Sr2SBr2 (Ibam)

Sr2SBr2 was built from Sr2SI2 (Ibam; itself made from Ba2OI2 by substitution) by replacing I by Br.

PBE: plane-wave DFT (VASP), gave the structure
HSE06@PBE: hybrid DFT (GPAW), at the PBE geometry
MACE-MPA-0: machine-learned potential, relaxed for itself
GLLB-SC: DFT with a model potential (GPAW), at the PBE geometry

Computing times, on virtual CPUs of a shared server
Method | k-points | One run
PBE (VASP) | 4×4×4 | not given
GLLB-SC (GPAW) | 4×4×4 | 6.5 min on 2 CPUs
HSE06@PBE (GPAW) | 2×2×2 | 2 min on 2 CPUs
MACE-MPA-0 | n/a | under 1 s on 1 CPU
One run is the wall time to compute the 10-atom cell from scratch, at fixed geometry with those k-points, plus any analysis of its bands, orbitals and charges, which differs between methods.

A machine-learned potential finds that this structure, once disturbed, distorts and gains at least 28 meV per atom. The formation energy's elemental references include the Br2 molecule and the S8 molecule. In PBE, the valence edge lies off the points of symmetry and was only roughly located, which at times puts the hole mass 10% or more off.

data_Sr2SBr2
_symmetry_space_group_name_H-M 'Ibam'
_symmetry_Int_Tables_number 72
_cell_length_a 7.946
_cell_length_b 11.616
_cell_length_c 7.932
_cell_angle_alpha 90
_cell_angle_beta 90
_cell_angle_gamma 90
loop_
_atom_site_label
_atom_site_fract_x
_atom_site_fract_y
_atom_site_fract_z
S1 0 0.5 0.25
Sr1 0.2832 0.0945 0
Br1 0.3974 0.3491 0

Sr has 3 Br at 3.09 to 3.19 and 2 S at 2.85 Å.

At 0 K, MACE-MPA-0 finds it unstable, with imaginary vibration at the zone centre (down to 29i cm⁻¹).

Property | Method and value
Band gap (eV) | PBE gives 3.06, HSE06@PBE gives 3.99, GLLB-SC gives 6.12
Formation energy (eV/atom) | PBE gives −2.080, MACE-MPA-0 gives −2.134
Volume per atom (Å³) | PBE gives 36.61, MACE-MPA-0 gives 36.82
Harmonic-mean electron mass (m_e) | PBE gives 0.384
Harmonic-mean hole mass (m_e) | PBE gives 2.25

In PBE the gap is indirect; the valence edge is mainly S p; the conduction edge is mainly Br s and Sr s. Local-orbital LDA in the program SIESTA disagrees on the volume per atom, giving 31.02 Å³.